Relaxed structures: Sr4Ti3O10

Biaxial strain was applied to Sr4Ti3O10 in the (110) plane. Positive strain is tensile. The atoms and the rest of the lattice relaxed, so that the only stress is the imposed one.

Sr4Ti3O10 (I4/mmm), -1.6% biaxial strain in the (110) plane, relaxed in r2SCAN:
{"group": "Fmmm", "cell": {"a": 5.434, "b": 5.578, "c": 27.695}, "sites": [["O", "8e", 0.25, 0.25, 0], ["O", "8i", 0, 0, 0.0697], ["O", "8i", 0, 0, 0.2101], ["O", "16j", 0.25, 0.25, 0.139], ["Sr", "8i", 0, 0, 0.2976], ["Sr", "8i", 0, 0, 0.4314], ["Ti", "4a", 0, 0, 0], ["Ti", "8i", 0, 0, 0.1405]]}

Sr4Ti3O10 (I4/mmm), -1.6% biaxial strain in the (110) plane, relaxed in PBEsol:
{"group": "Fmmm", "cell": {"a": 5.411, "b": 5.557, "c": 27.533}, "sites": [["O", "8e", 0.25, 0.25, 0], ["O", "8i", 0, 0, 0.0698], ["O", "8i", 0, 0, 0.2105], ["O", "16j", 0.25, 0.25, 0.1392], ["Sr", "8i", 0, 0, 0.2977], ["Sr", "8i", 0, 0, 0.4314], ["Ti", "4a", 0, 0, 0], ["Ti", "8i", 0, 0, 0.1407]]}

Sr4Ti3O10 (I4/mmm), -0.8% biaxial strain in the (110) plane, relaxed in r2SCAN:
{"group": "Fmmm", "cell": {"a": 5.478, "b": 5.549, "c": 27.92}, "sites": [["O", "8e", 0.25, 0.25, 0], ["O", "8i", 0, 0, 0.0696], ["O", "8i", 0, 0, 0.2097], ["O", "16j", 0.25, 0.25, 0.139], ["Sr", "8i", 0, 0, 0.2976], ["Sr", "8i", 0, 0, 0.4314], ["Ti", "4a", 0, 0, 0], ["Ti", "8i", 0, 0, 0.1403]]}

Sr4Ti3O10 (I4/mmm), -0.8% biaxial strain in the (110) plane, relaxed in PBEsol:
{"group": "Fmmm", "cell": {"a": 5.455, "b": 5.528, "c": 27.757}, "sites": [["O", "8e", 0.25, 0.25, 0], ["O", "8i", 0, 0, 0.0697], ["O", "8i", 0, 0, 0.2101], ["O", "16j", 0.25, 0.25, 0.1391], ["Sr", "8i", 0, 0, 0.2977], ["Sr", "8i", 0, 0, 0.4314], ["Ti", "4a", 0, 0, 0], ["Ti", "8i", 0, 0, 0.1406]]}

Sr4Ti3O10 (I4/mmm), +0.8% biaxial strain in the (110) plane, relaxed in r2SCAN:
{"group": "Fmmm", "cell": {"a": 5.496, "b": 5.566, "c": 28.37}, "sites": [["O", "8e", 0.25, 0.25, 0], ["O", "8i", 0, 0, 0.0693], ["O", "8i", 0, 0, 0.2089], ["O", "16j", 0.25, 0.25, 0.1388], ["Sr", "8i", 0, 0, 0.2977], ["Sr", "8i", 0, 0, 0.4316], ["Ti", "4a", 0, 0, 0], ["Ti", "8i", 0, 0, 0.1399]]}

Sr4Ti3O10 (I4/mmm), +0.8% biaxial strain in the (110) plane, relaxed in PBEsol:
{"group": "Fmmm", "cell": {"a": 5.472, "b": 5.543, "c": 28.204}, "sites": [["O", "8e", 0.25, 0.25, 0], ["O", "8i", 0, 0, 0.0695], ["O", "8i", 0, 0, 0.2093], ["O", "16j", 0.25, 0.25, 0.139], ["Sr", "8i", 0, 0, 0.2977], ["Sr", "8i", 0, 0, 0.4316], ["Ti", "4a", 0, 0, 0], ["Ti", "8i", 0, 0, 0.1402]]}

Sr4Ti3O10 (I4/mmm), +1.6% biaxial strain in the (110) plane, relaxed in r2SCAN:
{"group": "Fmmm", "cell": {"a": 5.47, "b": 5.611, "c": 28.595}, "sites": [["O", "8e", 0.25, 0.25, 0], ["O", "8i", 0, 0, 0.0692], ["O", "8i", 0, 0, 0.2084], ["O", "16j", 0.25, 0.25, 0.1387], ["Sr", "8i", 0, 0, 0.2979], ["Sr", "8i", 0, 0, 0.4317], ["Ti", "4a", 0, 0, 0], ["Ti", "8i", 0, 0, 0.1398]]}

Sr4Ti3O10 (I4/mmm), +1.6% biaxial strain in the (110) plane, relaxed in PBEsol:
{"group": "Fmmm", "cell": {"a": 5.445, "b": 5.587, "c": 28.428}, "sites": [["O", "8e", 0.25, 0.25, 0], ["O", "8i", 0, 0, 0.0693], ["O", "8i", 0, 0, 0.2089], ["O", "16j", 0.25, 0.25, 0.1389], ["Sr", "8i", 0, 0, 0.2979], ["Sr", "8i", 0, 0, 0.4317], ["Ti", "4a", 0, 0, 0], ["Ti", "8i", 0, 0, 0.14]]}

Sr4Ti3O10 (I4/mmm), +1.6% biaxial strain in the (110) plane, other dimensions held, relaxed in r2SCAN:
{"group": "Fmmm", "cell": {"a": 5.522, "b": 5.611, "c": 28.595}, "sites": [["O", "8e", 0.25, 0.25, 0], ["O", "8i", 0, 0, 0.0691], ["O", "8i", 0, 0, 0.2082], ["O", "16j", 0.25, 0.25, 0.1387], ["Sr", "8i", 0, 0, 0.2981], ["Sr", "8i", 0, 0, 0.4318], ["Ti", "4a", 0, 0, 0], ["Ti", "8i", 0, 0, 0.1397]]}

Sr4Ti3O10 (I4/mmm), +1.6% biaxial strain in the (110) plane, other dimensions held, relaxed in PBEsol:
{"group": "Fmmm", "cell": {"a": 5.499, "b": 5.587, "c": 28.428}, "sites": [["O", "8e", 0.25, 0.25, 0], ["O", "8i", 0, 0, 0.0693], ["O", "8i", 0, 0, 0.2087], ["O", "16j", 0.25, 0.25, 0.1388], ["Sr", "8i", 0, 0, 0.2981], ["Sr", "8i", 0, 0, 0.4318], ["Ti", "4a", 0, 0, 0], ["Ti", "8i", 0, 0, 0.14]]}
